Relaxed structures: TiMo3S5Te3

In TiMo3S5Te3, every Mo atom was replaced by W or Re. Each began in the structure of TiMo3S5Te3, and the atoms and the lattice relaxed within its symmetry.

TiMo3S5Te3 (P3m1), relaxed in LDA (Quantum ESPRESSO):
{"group": "P3m1", "cell": {"a": 3.27, "c": 25.274}, "sites": [["Mo", "1b", "1/3", "2/3", 0.3626], ["Mo", "1c", "2/3", "1/3", 0.1328], ["Mo", "1c", "2/3", "1/3", 0.6165], ["S", "1b", "1/3", "2/3", 0.0732], ["S", "1b", "1/3", "2/3", 0.1924], ["S", "1b", "1/3", "2/3", 0.5586], ["S", "1c", "2/3", "1/3", 0.305], ["S", "1c", "2/3", "1/3", 0.812], ["Te", "1b", "1/3", "2/3", 0.6928], ["Te", "1c", "2/3", "1/3", 0.439], ["Te", "1c", "2/3", "1/3", 0.9478], ["Ti", "1b", "1/3", "2/3", 0.8673]]}

TiW3S5Te3 (P3m1), relaxed in rVV10 (our DFT code):
{"group": "P3m1", "cell": {"a": 3.376, "c": 26.16}, "sites": [["S", "1b", "1/3", "2/3", 0.0737], ["S", "1b", "1/3", "2/3", 0.1909], ["S", "1b", "1/3", "2/3", 0.56], ["S", "1c", "2/3", "1/3", 0.3058], ["S", "1c", "2/3", "1/3", 0.8146], ["Te", "1b", "1/3", "2/3", 0.6916], ["Te", "1c", "2/3", "1/3", 0.4372], ["Te", "1c", "2/3", "1/3", 0.946], ["Ti", "1b", "1/3", "2/3", 0.8681], ["W", "1b", "1/3", "2/3", 0.3627], ["W", "1c", "2/3", "1/3", 0.1323], ["W", "1c", "2/3", "1/3", 0.6172]]}

TiW3S5Te3 (P3m1), relaxed in HSE06+D3(BJ) (our DFT code):
{"group": "P3m1", "cell": {"a": 3.264, "c": 24.918}, "sites": [["S", "1b", "1/3", "2/3", 0.0705], ["S", "1b", "1/3", "2/3", 0.1919], ["S", "1b", "1/3", "2/3", 0.558], ["S", "1c", "2/3", "1/3", 0.3044], ["S", "1c", "2/3", "1/3", 0.8125], ["Te", "1b", "1/3", "2/3", 0.6941], ["Te", "1c", "2/3", "1/3", 0.4403], ["Te", "1c", "2/3", "1/3", 0.9475], ["Ti", "1b", "1/3", "2/3", 0.8685], ["W", "1b", "1/3", "2/3", 0.3636], ["W", "1c", "2/3", "1/3", 0.1312], ["W", "1c", "2/3", "1/3", 0.6175]]}

TiRe3S5Te3 (P3m1), unstable to distortion according to a learned potential, relaxed in rVV10 (our DFT code):
{"group": "P3m1", "cell": {"a": 3.399, "c": 25.658}, "sites": [["Re", "1b", "1/3", "2/3", 0.3598], ["Re", "1c", "2/3", "1/3", 0.1317], ["Re", "1c", "2/3", "1/3", 0.6161], ["S", "1b", "1/3", "2/3", 0.0753], ["S", "1b", "1/3", "2/3", 0.1879], ["S", "1b", "1/3", "2/3", 0.5617], ["S", "1c", "2/3", "1/3", 0.3055], ["S", "1c", "2/3", "1/3", 0.8145], ["Te", "1b", "1/3", "2/3", 0.6935], ["Te", "1c", "2/3", "1/3", 0.4376], ["Te", "1c", "2/3", "1/3", 0.9475], ["Ti", "1b", "1/3", "2/3", 0.869]]}

TiRe3S5Te3 (P3m1), unstable to distortion according to a learned potential, relaxed in LDA (Quantum ESPRESSO):
{"group": "P3m1", "cell": {"a": 3.26, "c": 25.059}, "sites": [["Re", "1b", "1/3", "2/3", 0.3586], ["Re", "1c", "2/3", "1/3", 0.1299], ["Re", "1c", "2/3", "1/3", 0.6174], ["S", "1b", "1/3", "2/3", 0.0721], ["S", "1b", "1/3", "2/3", 0.1875], ["S", "1b", "1/3", "2/3", 0.5618], ["S", "1c", "2/3", "1/3", 0.3031], ["S", "1c", "2/3", "1/3", 0.8129], ["Te", "1b", "1/3", "2/3", 0.6982], ["Te", "1c", "2/3", "1/3", 0.4397], ["Te", "1c", "2/3", "1/3", 0.9499], ["Ti", "1b", "1/3", "2/3", 0.8689]]}

TiRe3S5Te3 (P3m1), unstable to distortion according to a learned potential, relaxed in HSE06+D3(BJ) (our DFT code):
{"group": "P3m1", "cell": {"a": 3.27, "c": 24.552}, "sites": [["Re", "1b", "1/3", "2/3", 0.3602], ["Re", "1c", "2/3", "1/3", 0.1301], ["Re", "1c", "2/3", "1/3", 0.6163], ["S", "1b", "1/3", "2/3", 0.0718], ["S", "1b", "1/3", "2/3", 0.1882], ["S", "1b", "1/3", "2/3", 0.5598], ["S", "1c", "2/3", "1/3", 0.3037], ["S", "1c", "2/3", "1/3", 0.8132], ["Te", "1b", "1/3", "2/3", 0.6964], ["Te", "1c", "2/3", "1/3", 0.4407], ["Te", "1c", "2/3", "1/3", 0.9494], ["Ti", "1b", "1/3", "2/3", 0.8703]]}
